Relaxed structures: PdAuCu3In

In PdAuCu3In, every Pd atom was replaced by Co, Ni or Ag. Each began in the structure of PdAuCu3In, and the atoms and the lattice relaxed within its symmetry.

PdAuCu3In (P3m1), unstable to distortion according to a learned potential, relaxed in PBEsol:
{"group": "P3m1", "cell": {"a": 4.316, "c": 5.307}, "sites": [["Au", "1a", 0, 0, 0.4976], ["Cu", "1a", 0, 0, 0.0097], ["Cu", "1b", "1/3", "2/3", 0.6487], ["Cu", "1c", "2/3", "1/3", 0.3422], ["In", "1c", "2/3", "1/3", 0.8479], ["Pd", "1b", "1/3", "2/3", 0.1538]]}

PdAuCu3In (P3m1), unstable to distortion according to a learned potential, relaxed in HSE06:
{"group": "P3m1", "cell": {"a": 4.374, "c": 5.38}, "sites": [["Au", "1a", 0, 0, 0.503], ["Cu", "1a", 0, 0, 0.0143], ["Cu", "1b", "1/3", "2/3", 0.6461], ["Cu", "1c", "2/3", "1/3", 0.3406], ["In", "1c", "2/3", "1/3", 0.8467], ["Pd", "1b", "1/3", "2/3", 0.1492]]}

PdAuCu3In (P3m1), unstable to distortion according to a learned potential, relaxed in HSEsol:
{"group": "P3m1", "cell": {"a": 4.318, "c": 5.31}, "sites": [["Au", "1a", 0, 0, 0.5018], ["Cu", "1a", 0, 0, 0.0126], ["Cu", "1b", "1/3", "2/3", 0.648], ["Cu", "1c", "2/3", "1/3", 0.3401], ["In", "1c", "2/3", "1/3", 0.8462], ["Pd", "1b", "1/3", "2/3", 0.1513]]}

CoAuCu3In (P3m1), spin-polarized, unstable to distortion according to a learned potential, relaxed in PBEsol:
{"group": "P3m1", "cell": {"a": 4.24, "c": 5.26}, "sites": [["Au", "1a", 0, 0, 0.4945], ["Co", "1b", "1/3", "2/3", 0.1642], ["Cu", "1a", 0, 0, 0.0156], ["Cu", "1b", "1/3", "2/3", 0.6557], ["Cu", "1c", "2/3", "1/3", 0.327], ["In", "1c", "2/3", "1/3", 0.843]]}

CoAuCu3In (P3m1), spin-polarized, unstable to distortion according to a learned potential, relaxed in HSE06:
{"group": "P3m1", "cell": {"a": 4.346, "c": 5.354}, "sites": [["Au", "1a", 0, 0, 0.5042], ["Co", "1b", "1/3", "2/3", 0.1701], ["Cu", "1a", 0, 0, 0.0202], ["Cu", "1b", "1/3", "2/3", 0.6605], ["Cu", "1c", "2/3", "1/3", 0.3173], ["In", "1c", "2/3", "1/3", 0.8277]]}

CoAuCu3In (P3m1), spin-polarized, unstable to distortion according to a learned potential, relaxed in HSEsol:
{"group": "P3m1", "cell": {"a": 4.288, "c": 5.285}, "sites": [["Au", "1a", 0, 0, 0.5036], ["Co", "1b", "1/3", "2/3", 0.1707], ["Cu", "1a", 0, 0, 0.0194], ["Cu", "1b", "1/3", "2/3", 0.6618], ["Cu", "1c", "2/3", "1/3", 0.3168], ["In", "1c", "2/3", "1/3", 0.8277]]}

NiAuCu3In (P3m1), unstable to distortion according to a learned potential, relaxed in PBEsol:
{"group": "P3m1", "cell": {"a": 4.238, "c": 5.252}, "sites": [["Au", "1a", 0, 0, 0.4988], ["Cu", "1a", 0, 0, 0.0198], ["Cu", "1b", "1/3", "2/3", 0.6513], ["Cu", "1c", "2/3", "1/3", 0.3277], ["In", "1c", "2/3", "1/3", 0.8443], ["Ni", "1b", "1/3", "2/3", 0.1581]]}

NiAuCu3In (P3m1), unstable to distortion according to a learned potential, relaxed in HSE06:
{"group": "P3m1", "cell": {"a": 4.293, "c": 5.319}, "sites": [["Au", "1a", 0, 0, 0.5041], ["Cu", "1a", 0, 0, 0.0244], ["Cu", "1b", "1/3", "2/3", 0.6473], ["Cu", "1c", "2/3", "1/3", 0.329], ["In", "1c", "2/3", "1/3", 0.8456], ["Ni", "1b", "1/3", "2/3", 0.1497]]}

NiAuCu3In (P3m1), unstable to distortion according to a learned potential, relaxed in HSEsol:
{"group": "P3m1", "cell": {"a": 4.237, "c": 5.252}, "sites": [["Au", "1a", 0, 0, 0.5027], ["Cu", "1a", 0, 0, 0.0225], ["Cu", "1b", "1/3", "2/3", 0.6494], ["Cu", "1c", "2/3", "1/3", 0.3281], ["In", "1c", "2/3", "1/3", 0.845], ["Ni", "1b", "1/3", "2/3", 0.1523]]}

AgAuCu3In (P3m1), unstable to distortion according to a learned potential, relaxed in PBEsol:
{"group": "P3m1", "cell": {"a": 4.363, "c": 5.343}, "sites": [["Ag", "1b", "1/3", "2/3", 0.1656], ["Au", "1a", 0, 0, 0.5003], ["Cu", "1a", 0, 0, 0.0079], ["Cu", "1b", "1/3", "2/3", 0.6584], ["Cu", "1c", "2/3", "1/3", 0.3337], ["In", "1c", "2/3", "1/3", 0.8342]]}

AgAuCu3In (P3m1), unstable to distortion according to a learned potential, relaxed in HSE06:
{"group": "P3m1", "cell": {"a": 4.435, "c": 5.405}, "sites": [["Ag", "1b", "1/3", "2/3", 0.1652], ["Au", "1a", 0, 0, 0.5039], ["Cu", "1a", 0, 0, 0.0098], ["Cu", "1b", "1/3", "2/3", 0.6582], ["Cu", "1c", "2/3", "1/3", 0.3319], ["In", "1c", "2/3", "1/3", 0.831]]}

AgAuCu3In (P3m1), unstable to distortion according to a learned potential, relaxed in HSEsol:
{"group": "P3m1", "cell": {"a": 4.374, "c": 5.336}, "sites": [["Ag", "1b", "1/3", "2/3", 0.1661], ["Au", "1a", 0, 0, 0.5032], ["Cu", "1a", 0, 0, 0.0092], ["Cu", "1b", "1/3", "2/3", 0.6595], ["Cu", "1c", "2/3", "1/3", 0.3312], ["In", "1c", "2/3", "1/3", 0.8309]]}

CoAuCu3In (P3m1), held on the lattice of PdAuCu3In, spin-polarized, relaxed in r2SCAN:
{"group": "P3m1", "cell": {"a": 4.343, "c": 5.34}, "sites": [["Au", "1a", 0, 0, 0.5013], ["Co", "1b", "1/3", "2/3", 0.1689], ["Cu", "1a", 0, 0, 0.0203], ["Cu", "1b", "1/3", "2/3", 0.6591], ["Cu", "1c", "2/3", "1/3", 0.3188], ["In", "1c", "2/3", "1/3", 0.8316]]}

CoAuCu3In (P3m1), held on the lattice of PdAuCu3In, spin-polarized, relaxed in PBEsol:
{"group": "P3m1", "cell": {"a": 4.316, "c": 5.307}, "sites": [["Au", "1a", 0, 0, 0.4949], ["Co", "1b", "1/3", "2/3", 0.1635], ["Cu", "1a", 0, 0, 0.0162], ["Cu", "1b", "1/3", "2/3", 0.653], ["Cu", "1c", "2/3", "1/3", 0.3288], ["In", "1c", "2/3", "1/3", 0.8435]]}

CoAuCu3In (P3m1), held on the lattice of PdAuCu3In, spin-polarized, relaxed in HSE06:
{"group": "P3m1", "cell": {"a": 4.374, "c": 5.379}, "sites": [["Au", "1a", 0, 0, 0.5046], ["Co", "1b", "1/3", "2/3", 0.1701], ["Cu", "1a", 0, 0, 0.0208], ["Cu", "1b", "1/3", "2/3", 0.6595], ["Cu", "1c", "2/3", "1/3", 0.3175], ["In", "1c", "2/3", "1/3", 0.8276]]}

CoAuCu3In (P3m1), held on the lattice of PdAuCu3In, spin-polarized, relaxed in HSEsol:
{"group": "P3m1", "cell": {"a": 4.318, "c": 5.311}, "sites": [["Au", "1a", 0, 0, 0.504], ["Co", "1b", "1/3", "2/3", 0.1708], ["Cu", "1a", 0, 0, 0.0199], ["Cu", "1b", "1/3", "2/3", 0.6609], ["Cu", "1c", "2/3", "1/3", 0.317], ["In", "1c", "2/3", "1/3", 0.8275]]}
